Relaxed structures: Cd3SSe2

The amount of Br in Cd3SSe2 was varied, by putting it in place of one Se atom (site 2 of 4) in cells of 36, 24 and 12 atoms. In each cell the atoms and the lattice relaxed.

Br substituting for Se (site 2 of 4) in Cd3SSe2 (Cm), 8.33% Br, relaxed in r2SCAN:
36
Lattice="2.7159 0 -9.8904 -7.951 6.4439 0.0075 7.951 6.4439 -0.0075" pbc="T T T"
Cd -0.929 6.444 -9.288
Cd 7.003 4.106 -9.175
Cd 7.003 8.782 -9.175
Cd 3.213 2.128 -8.695
Cd 3.18 6.444 -8.717
Cd 3.213 10.76 -8.695
Se 4.625 4.302 -8.073
Se -3.297 6.444 -8.056
Se 4.625 8.586 -8.073
S 0.939 2.135 -7.505
S 0.926 6.444 -7.519
S 0.939 10.753 -7.505
Cd 0.746 4.304 -6.098
Cd 8.679 6.444 -6.087
Cd 0.746 8.584 -6.098
Cd 5.148 4.266 -5.461
Cd 5.148 8.621 -5.461
Cd -2.831 6.444 -5.436
S -1.513 4.307 -4.855
S 6.399 6.444 -4.863
S -1.513 8.581 -4.855
Se 2.742 4.262 -4.305
Se -5.249 6.444 -4.277
Se 2.742 8.625 -4.305
Cd 2.363 6.444 -2.917
Cd 2.485 2.139 -2.725
Cd 2.485 10.749 -2.725
Cd 7.025 6.444 -2.434
Cd -1.166 4.314 -2.338
Cd -1.166 8.574 -2.338
Se 0.146 2.173 -1.465
Se 0.173 6.444 -1.486
Se 0.146 10.714 -1.465
Se -3.461 4.307 -0.982
Br 4.501 6.444 -0.972
Se -3.461 8.58 -0.982

Br substituting for Se (site 2 of 4) in Cd3SSe2 (Cm), 8.33% Br, relaxed in PBEsol:
36
Lattice="2.6931 0 -9.8016 -7.8805 6.3831 0.0085 7.8805 6.3831 -0.0085" pbc="T T T"
Cd -0.917 6.383 -9.205
Cd 6.945 4.074 -9.099
Cd 6.945 8.692 -9.099
Cd 3.184 2.107 -8.613
Cd 3.152 6.383 -8.636
Cd 3.184 10.659 -8.613
Se 4.585 4.262 -8.001
Se -3.263 6.383 -7.982
Se 4.585 8.505 -8.001
S 0.918 6.383 -7.451
S 0.932 2.116 -7.435
S 0.932 10.651 -7.435
Cd 0.74 4.263 -6.043
Cd 8.601 6.383 -6.031
Cd 0.74 8.503 -6.043
Cd 5.104 4.226 -5.412
Cd -2.804 6.383 -5.386
Cd 5.104 8.54 -5.412
S -1.498 4.268 -4.815
S 6.342 6.383 -4.822
S -1.498 8.498 -4.815
Se 2.718 4.219 -4.269
Se 2.718 8.547 -4.269
Se -5.199 6.383 -4.24
Cd 2.348 6.383 -2.884
Cd 2.458 2.117 -2.698
Cd 2.458 10.65 -2.698
Cd 6.955 6.383 -2.41
Cd -1.154 4.274 -2.322
Cd -1.154 8.492 -2.322
Se 0.17 6.383 -1.469
Se 0.142 2.156 -1.446
Se 0.142 10.611 -1.446
Se -3.429 4.269 -0.976
Br 4.462 6.383 -0.967
Se -3.429 8.497 -0.976

Br substituting for Se (site 2 of 4) in Cd3SSe2 (Cm), 12.5% Br, relaxed in r2SCAN:
24
Lattice="-7.9794 -2.1538 0.0142 -0.0019 -8.6081 -0.0048 -2.7362 -4.2991 9.9193" pbc="T T T"
Cd -3.687 -6.29 0.717
Cd -3.668 -2.322 0.722
Cd -7.488 -8.615 1.199
Cd -7.497 -4.3 1.22
Se -6.053 -10.76 1.834
Se -6.064 -6.462 1.84
S -1.783 -6.459 2.372
S -1.786 -2.141 2.401
Cd -1.99 -8.594 3.813
Cd -1.971 -4.311 3.806
Cd -5.542 -10.745 4.456
Cd -5.555 -6.47 4.463
S -4.262 -4.307 5.034
S -4.247 -8.605 5.054
Se -7.961 -10.72 5.607
Se -7.971 -6.484 5.628
Cd -8.345 -12.896 7.007
Cd -8.252 -8.615 7.207
Cd -3.701 -4.305 7.486
Cd -3.904 -8.606 7.571
Se -2.572 -10.744 8.436
Se -2.6 -6.471 8.46
Br -6.215 -12.905 8.949
Se -6.216 -8.604 8.919

Br substituting for Se (site 2 of 4) in Cd3SSe2 (Cm), 12.5% Br, relaxed in PBEsol:
24
Lattice="-7.9068 -2.1325 0.0152 -0.0013 -8.5252 -0.0055 -2.7126 -4.2566 9.8293" pbc="T T T"
Cd -3.647 -6.233 0.703
Cd -3.63 -2.293 0.708
Cd -7.421 -8.532 1.194
Cd -7.428 -4.259 1.214
Se -5.995 -10.656 1.818
Se -6.005 -6.399 1.824
S -1.766 -6.396 2.354
S -1.77 -2.118 2.38
Cd -1.973 -8.512 3.778
Cd -1.958 -4.267 3.771
Cd -5.493 -10.643 4.417
Cd -5.503 -6.407 4.423
S -4.209 -8.523 5.004
S -4.224 -4.265 4.988
Se -7.89 -10.613 5.557
Se -7.899 -6.423 5.573
Cd -8.266 -12.774 6.95
Cd -8.185 -8.529 7.144
Cd -3.676 -4.262 7.422
Cd -3.867 -8.525 7.496
Se -2.549 -10.638 8.365
Se -2.581 -6.41 8.389
Se -6.159 -8.519 8.831
Br -6.158 -12.778 8.865

Br substituting for Se (site 2 of 4) in Cd3SSe2 (Cm), 25% Br, relaxed in r2SCAN:
12
Lattice="0 -4.356 0 -7.9872 2.178 -0.0233 2.6897 0 -9.9972" pbc="T T T"
Cd -0.973 -2.178 -9.19
Cd -4.796 0 -8.802
Se -3.402 -2.178 -8.161
S 0.94 -2.178 -7.539
Cd 0.757 0 -6.149
Cd -2.827 -2.178 -5.541
S -1.559 0 -4.955
Se -5.25 -2.178 -4.338
Cd -5.664 0 -2.917
Cd -0.971 0 -2.508
Se 0.097 -2.178 -1.458
Br -3.505 0 -1.034

Br substituting for Se (site 2 of 4) in Cd3SSe2 (Cm), 25% Br, relaxed in PBEsol:
12
Lattice="0 -4.3166 0 -7.9101 2.1583 -0.0198 2.6679 0 -9.9" pbc="T T T"
Cd -0.958 -2.158 -9.112
Cd -4.747 0 -8.711
Se -3.364 -2.158 -8.08
S 0.932 -2.158 -7.467
Cd 0.751 0 -6.089
Cd -2.796 -2.158 -5.484
S -1.543 0 -4.91
Se -5.195 -2.158 -4.296
Cd -5.604 0 -2.878
Cd -0.966 0 -2.483
Se 0.094 -2.158 -1.441
Br -3.466 0 -1.015
